Computed properties of Pt5Cu7 (P3m1)

The starting structure is a calculated one from the Alexandria database (agm003209532).

We optimised the atoms and lattice with plane-wave r2SCAN in our DFT code, keeping the symmetry. We then ran PBEsol+SOC (GPAW) on the result. For comparison we relaxed it with PBEsol (our DFT code) and the machine-learned potential PET-OMat-S.

Computing times, on virtual CPUs of a shared Intel Xeon server
Method | k-points | One run
r2SCAN (our DFT code) | 15×15×2 | 3.7 min on 1 CPU
r2SCAN (VASP) | 15×15×2 | not given
PBEsol (our DFT code) | 15×15×2 | 2.3 min on 1 CPU
PBEsol+SOC (GPAW) | 15×15×2 | not given
OFR2 (VASP) | 15×15×2 | not given
r2SCAN+SOC (our DFT code) | 15×15×2 | 2 min on 6 CPUs
HSE06 (our DFT code) | 14×14×2 | 77 s on 16 CPUs
PET-OMat-S | n/a | under 1 s on 1 CPU
One run is the wall time to compute the 12-atom cell from scratch, at fixed geometry with those k-points, plus any analysis of its bands, orbitals and charges, which differs between methods.

The density of states is a broadened average over interpolated bands, and can be 20% or more from the value at the Fermi level itself.

The crystal is trigonal (P3m1). Its primitive cell in POSCAR format:
Pt5Cu7
1.0
2.6883 0 0
-1.3441 2.3281 0
0 0 25.5616
Cu Pt
7 5
Direct
0 0 0.7619
0.3333 0.6667 0.161
0.3333 0.6667 0.9155
0.6667 0.3333 0.0848
0.6667 0.3333 0.3298
0.6667 0.3333 0.593
0.6667 0.3333 0.8387
0 0 0.0001
0 0 0.2454
0 0 0.5099
0.3333 0.6667 0.413
0.3333 0.6667 0.6774

Property | Method and value
Formation energy (eV/atom) | r2SCAN gives −0.112, PBEsol gives −0.089, PET-OMat-S gives −0.106
Bulk modulus (GPa) | PBEsol gives 217, PET-OMat-S gives 181
Density of states within 0.4 eV of E_F (states/eV per atom) | r2SCAN gives 0.49, PBEsol gives 0.53, PBEsol+SOC gives 0.53
Shear modulus (GPa) | PBEsol gives 82, PET-OMat-S gives 70

The hybrid HSE06 in our DFT code disagrees on the density of states within 0.4 eV of E_F, giving 0.35 states/eV per atom.

At 0 K, PET-OMat-S finds no imaginary vibration at the zone centre.